Relaxed structures: Ir2Pd3

In Ir2Pd3, a fraction x of the Pd atoms was replaced by Cu. Every composition used one cell of 10 atoms with 6 of these sites, and the atoms and the lattice relaxed.

Ir2Pd3 (C2/m), relaxed in r2SCAN (our DFT code):
{"group": "C2/m", "cell": {"a": 4.751, "b": 2.747, "c": 11.277, "beta": 98.06}, "sites": [["Ir", "4i", 0.1986, 0, 0.5951], ["Pd", "2a", 0, 0, 0], ["Pd", "4i", 0.0996, 0.5, 0.7956]]}

Ir2Pd3 (C2/m), relaxed in PBEsol (our DFT code):
{"group": "C2/m", "cell": {"a": 4.723, "b": 2.732, "c": 11.2, "beta": 98.05}, "sites": [["Ir", "4i", 0.1987, 0, 0.5958], ["Pd", "2a", 0, 0, 0], ["Pd", "4i", 0.0994, 0.5, 0.7962]]}

Ir2Pd3 (C2/m), relaxed in OFR2 (VASP):
{"group": "C2/m", "cell": {"a": 4.733, "b": 2.738, "c": 11.215, "beta": 98.06}, "sites": [["Ir", "4i", 0.1988, 0, 0.596], ["Pd", "2a", 0, 0, 0], ["Pd", "4i", 0.0996, 0.5, 0.7964]]}

Ir2Pd3 (C2/m), relaxed in HSEsol (our DFT code):
{"group": "C2/m", "cell": {"a": 4.713, "b": 2.711, "c": 11.136, "beta": 98.23}, "sites": [["Ir", "4i", 0.1994, 0, 0.5947], ["Pd", "2a", 0, 0, 0], ["Pd", "4i", 0.0992, 0.5, 0.7953]]}

Ir2Pd3 (C2/m), relaxed in LDA (SIESTA):
{"group": "C2/m", "cell": {"a": 4.691, "b": 2.712, "c": 11.108, "beta": 98.05}, "sites": [["Ir", "4i", 0.1988, 0, 0.5964], ["Pd", "2a", 0, 0, 0], ["Pd", "4i", 0.0994, 0.5, 0.7969]]}

Ir4CuPd5 (P2/m), relaxed in PBEsol (our DFT code):
{"group": "P2/m", "cell": {"a": 4.696, "b": 2.722, "c": 11.104, "beta": 97.93}, "sites": [["Cu", "1a", 0, 0, 0], ["Ir", "2m", 0.198, 0, 0.5968], ["Ir", "2n", 0.3014, 0.5, 0.4027], ["Pd", "1e", 0.5, 0.5, 0], ["Pd", "2m", 0.3999, 0, 0.2004], ["Pd", "2n", 0.098, 0.5, 0.802]]}

Ir4CuPd5 (P2/m), relaxed in LDA (SIESTA):
{"group": "P2/m", "cell": {"a": 4.665, "b": 2.702, "c": 11.01, "beta": 97.9}, "sites": [["Cu", "1a", 0, 0, 0], ["Ir", "2m", 0.198, 0, 0.5976], ["Ir", "2n", 0.3012, 0.5, 0.4022], ["Pd", "1e", 0.5, 0.5, 0], ["Pd", "2m", 0.4003, 0, 0.1998], ["Pd", "2n", 0.0974, 0.5, 0.8028]]}

Ir2Cu2Pd (C2/m), relaxed in r2SCAN (our DFT code):
{"group": "C2/m", "cell": {"a": 4.671, "b": 2.699, "c": 10.765, "beta": 98.23}, "sites": [["Cu", "4i", 0.1001, 0.5, 0.8014], ["Ir", "4i", 0.2002, 0, 0.6021], ["Pd", "2a", 0, 0, 0]]}

Ir2Cu2Pd (C2/m), relaxed in PBEsol (our DFT code):
{"group": "C2/m", "cell": {"a": 4.647, "b": 2.685, "c": 10.729, "beta": 98.23}, "sites": [["Cu", "4i", 0.1002, 0.5, 0.8016], ["Ir", "4i", 0.2003, 0, 0.6021], ["Pd", "2a", 0, 0, 0]]}

Ir2Cu2Pd (C2/m), relaxed in OFR2 (VASP):
{"group": "C2/m", "cell": {"a": 4.658, "b": 2.691, "c": 10.73, "beta": 98.26}, "sites": [["Cu", "4i", 0.1009, 0.5, 0.8018], ["Ir", "4i", 0.2005, 0, 0.6026], ["Pd", "2a", 0, 0, 0]]}

Ir2Cu2Pd (C2/m), relaxed in HSE06 (our DFT code):
{"group": "C2/m", "cell": {"a": 4.675, "b": 2.693, "c": 10.839, "beta": 98.33}, "sites": [["Cu", "4i", 0.0999, 0.5, 0.8006], ["Ir", "4i", 0.2002, 0, 0.5997], ["Pd", "2a", 0, 0, 0]]}

Ir2Cu2Pd (C2/m), relaxed in HSEsol (our DFT code):
{"group": "C2/m", "cell": {"a": 4.637, "b": 2.671, "c": 10.722, "beta": 98.33}, "sites": [["Cu", "4i", 0.1001, 0.5, 0.8013], ["Ir", "4i", 0.2004, 0, 0.6004], ["Pd", "2a", 0, 0, 0]]}

Ir2Cu2Pd (C2/m), relaxed in LDA (SIESTA):
{"group": "C2/m", "cell": {"a": 4.61, "b": 2.663, "c": 10.652, "beta": 98.23}, "sites": [["Cu", "4i", 0.1007, 0.5, 0.8025], ["Ir", "4i", 0.2006, 0, 0.6029], ["Pd", "2a", 0, 0, 0]]}

Ir4Cu5Pd (P2/m), relaxed in PBEsol (our DFT code):
{"group": "P2/m", "cell": {"a": 4.605, "b": 2.673, "c": 10.651, "beta": 98.04}, "sites": [["Cu", "1e", 0.5, 0.5, 0], ["Cu", "2m", 0.4041, 0, 0.1937], ["Cu", "2n", 0.1059, 0.5, 0.8043], ["Ir", "2m", 0.2007, 0, 0.6032], ["Ir", "2n", 0.2996, 0.5, 0.396], ["Pd", "1a", 0, 0, 0]]}

Ir4Cu5Pd (P2/m), relaxed in LDA (SIESTA):
{"group": "P2/m", "cell": {"a": 4.569, "b": 2.651, "c": 10.554, "beta": 97.99}, "sites": [["Cu", "1e", 0.5, 0.5, 0], ["Cu", "2m", 0.4045, 0, 0.1921], ["Cu", "2n", 0.1061, 0.5, 0.8055], ["Ir", "2m", 0.2007, 0, 0.6039], ["Ir", "2n", 0.2997, 0.5, 0.3948], ["Pd", "1a", 0, 0, 0]]}

Ir2Cu3 (C2/m), relaxed in r2SCAN (our DFT code):
{"group": "C2/m", "cell": {"a": 4.615, "b": 2.663, "c": 10.58, "beta": 98.35}, "sites": [["Cu", "2a", 0, 0, 0], ["Cu", "4i", 0.1031, 0.5, 0.8104], ["Ir", "4i", 0.2019, 0, 0.6052]]}

Ir2Cu3 (C2/m), relaxed in PBEsol (our DFT code):
{"group": "C2/m", "cell": {"a": 4.596, "b": 2.653, "c": 10.539, "beta": 98.33}, "sites": [["Cu", "2a", 0, 0, 0], ["Cu", "4i", 0.1029, 0.5, 0.8103], ["Ir", "4i", 0.2017, 0, 0.6052]]}

Ir2Cu3 (C2/m), relaxed in OFR2 (VASP):
{"group": "C2/m", "cell": {"a": 4.604, "b": 2.659, "c": 10.536, "beta": 98.34}, "sites": [["Cu", "2a", 0, 0, 0], ["Cu", "4i", 0.103, 0.5, 0.8107], ["Ir", "4i", 0.2019, 0, 0.6058]]}

Ir2Cu3 (C2/m), relaxed in LDA (SIESTA):
{"group": "C2/m", "cell": {"a": 4.557, "b": 2.632, "c": 10.43, "beta": 98.38}, "sites": [["Cu", "2a", 0, 0, 0], ["Cu", "4i", 0.1038, 0.5, 0.8121], ["Ir", "4i", 0.2023, 0, 0.6064]]}
